Relaxed structures: Hf2Au8Zn

One point defect at a time was put into Hf2Au8Zn: Au-on-Hf antisite; Zn interstitial. The perfect cell has 33 atoms. Its lattice was held, and the atoms relaxed.

Hf2Au8Zn (C2/m), relaxed in r2SCAN:
{"group": "C2/m", "cell": {"a": 8.112, "b": 12.732, "c": 4.721, "beta": 125.59}, "sites": [["Au", "4h", 0, 0.3315, 0.5], ["Au", "4i", 0.2147, 0, 0.2149], ["Au", "8j", 0.2142, 0.1334, 0.7146], ["Hf", "4g", 0, 0.2004, 0], ["Zn", "2b", 0, 0.5, 0]]}

Hf2Au8Zn (C2/m), relaxed in PBEsol:
{"group": "C2/m", "cell": {"a": 8.033, "b": 12.686, "c": 4.676, "beta": 125.6}, "sites": [["Au", "4h", 0, 0.3313, 0.5], ["Au", "4i", 0.2158, 0, 0.2161], ["Au", "8j", 0.2141, 0.1333, 0.7144], ["Hf", "4g", 0, 0.2001, 0], ["Zn", "2b", 0, 0.5, 0]]}

A neutral Au-on-Hf antisite in Hf2Au8Zn (C2/m), 33-atom cell, relaxed in r2SCAN:
33
Lattice="-2.3605 -3.2985 -6.3659 2.3605 3.2985 -6.3659 9.442 -6.597 0" pbc="T T T"
Au 7.034 -5.099 -10.989
Au 2.345 -1.419 -11.013
Au 4.706 -3.147 -10.531
Hf 9.405 -6.508 -10.177
Hf 2.372 -3.318 -8.876
Hf 7.082 -3.299 -8.819
Au 7.112 -6.66 -8.538
Au 2.361 0 -8.513
Au 4.73 -4.751 -8.199
Au -0.004 -1.861 -8.065
Au 9.429 -4.708 -7.954
Au 4.734 -1.889 -7.954
Au 7.038 -8.442 -6.38
Zn 4.721 -6.597 -6.446
Au 7.025 -4.854 -6.419
Au 2.404 -4.752 -6.38
Au 7.138 -1.743 -6.419
Au 2.357 -1.975 -6.326
Zn 0.47 -0.025 -6.34
Zn 4.251 0.025 -6.34
Au 2.364 1.975 -6.326
Au 9.405 -4.742 -4.691
Au 4.758 -1.855 -4.691
Au 4.769 -4.797 -4.623
Au 0.015 -1.88 -4.647
Au 7.096 -6.749 -4.165
Au 2.361 0 -4.164
Au 7.082 -3.299 -4.059
Hf 2.398 -3.388 -3.811
Hf 9.431 -6.578 -2.511
Au 4.691 -3.236 -2.172
Au 7.072 -5.145 -1.833
Au 2.364 -1.438 -1.699

A neutral Au-on-Hf antisite in Hf2Au8Zn (C2/m), 33-atom cell, relaxed in PBEsol:
33
Lattice="-2.3379 -3.266 -6.3428 2.3379 3.266 -6.3428 9.3515 -6.532 0" pbc="T T T"
Au 6.97 -5.059 -10.964
Au 2.324 -1.399 -10.981
Au 4.667 -3.136 -10.505
Hf 9.316 -6.457 -10.145
Hf 2.347 -3.273 -8.847
Hf 7.014 -3.266 -8.795
Au 7.035 -6.566 -8.498
Au 2.338 0 -8.481
Au 4.681 -4.702 -8.163
Au -0.011 -1.848 -8.03
Au 9.339 -4.656 -7.942
Au 4.689 -1.876 -7.942
Au 6.972 -8.357 -6.357
Zn 4.676 -6.532 -6.42
Au 6.971 -4.784 -6.381
Au 2.38 -4.707 -6.357
Au 7.056 -1.748 -6.381
Au 2.338 -1.931 -6.308
Zn 0.377 -0.017 -6.319
Zn 4.298 0.017 -6.319
Au 2.337 1.931 -6.308
Au 9.317 -4.684 -4.661
Au 4.71 -1.848 -4.661
Au 4.72 -4.739 -4.621
Au 0.013 -1.867 -4.638
Au 7.022 -6.662 -4.162
Au 2.338 0 -4.156
Au 7.014 -3.266 -4.006
Hf 2.374 -3.342 -3.802
Hf 9.342 -6.525 -2.504
Au 4.654 -3.232 -2.155
Au 7.009 -5.096 -1.82
Au 2.349 -1.418 -1.687

A neutral Zn interstitial in Hf2Au8Zn (C2/m), 33-atom cell, relaxed in r2SCAN:
34
Lattice="-2.3605 -3.2985 -6.3659 2.3605 3.2985 -6.3659 9.442 -6.597 0" pbc="T T T"
Au 2.408 -1.492 -11.053
Au 7.222 -5.006 -10.665
Au 4.809 -3.216 -10.461
Hf -0.019 -0.253 -10.258
Hf 2.375 -3.339 -8.905
Hf 7.119 -2.99 -8.773
Au 2.287 -0.063 -8.575
Au 7.121 -6.628 -8.369
Au 9.335 -4.844 -8.329
Au 4.753 -4.708 -7.977
Au -0.004 -1.943 -8
Au 4.678 -1.846 -8.003
Au 7.078 -8.667 -6.366
Zn 5.043 -6.718 -6.366
Zn 9.137 -6.548 -6.366
Au 2.362 -4.794 -6.366
Au 7.08 -4.541 -6.366
Zn 9.319 -3.162 -6.366
Au 2.315 -1.967 -6.366
Au 7.056 -1.503 -6.366
Zn 4.192 0.003 -6.366
Au 2.194 1.703 -6.366
Au 4.753 -4.708 -4.755
Au -0.004 -1.943 -4.732
Au 4.678 -1.846 -4.729
Au 7.121 -6.628 -4.363
Au 9.335 -4.844 -4.403
Au 2.287 -0.063 -4.156
Hf 7.119 -2.99 -3.959
Hf 2.375 -3.339 -3.827
Hf -0.019 -0.253 -2.474
Au 4.809 -3.216 -2.271
Au 7.222 -5.006 -2.067
Au 2.408 -1.492 -1.679

A neutral Zn interstitial in Hf2Au8Zn (C2/m), 33-atom cell, relaxed in PBEsol:
34
Lattice="-2.3379 -3.266 -6.3428 2.3379 3.266 -6.3428 9.3515 -6.532 0" pbc="T T T"
Au 2.386 -1.468 -11.02
Au 7.151 -4.956 -10.63
Au 4.759 -3.183 -10.422
Hf -0.018 -0.242 -10.228
Hf 2.349 -3.301 -8.872
Hf 7.05 -2.974 -8.736
Au 2.267 -0.072 -8.543
Au 7.045 -6.554 -8.342
Au 9.247 -4.798 -8.304
Au 4.71 -4.661 -7.955
Au -0.014 -1.92 -7.977
Au 4.632 -1.835 -7.973
Au 7.008 -8.562 -6.343
Zn 4.921 -6.655 -6.343
Zn 9.098 -6.477 -6.343
Au 2.348 -4.755 -6.343
Au 7.012 -4.51 -6.343
Zn 9.242 -3.142 -6.343
Au 2.284 -1.94 -6.343
Au 6.99 -1.487 -6.343
Zn 4.193 0.001 -6.343
Au 2.181 1.679 -6.343
Au 4.71 -4.661 -4.731
Au -0.014 -1.92 -4.709
Au 4.632 -1.835 -4.713
Au 9.247 -4.798 -4.382
Au 7.045 -6.554 -4.343
Au 2.267 -0.072 -4.142
Hf 7.05 -2.974 -3.949
Hf 2.349 -3.301 -3.813
Hf -0.018 -0.242 -2.457
Au 4.759 -3.183 -2.263
Au 7.151 -4.956 -2.055
Au 2.386 -1.468 -1.665
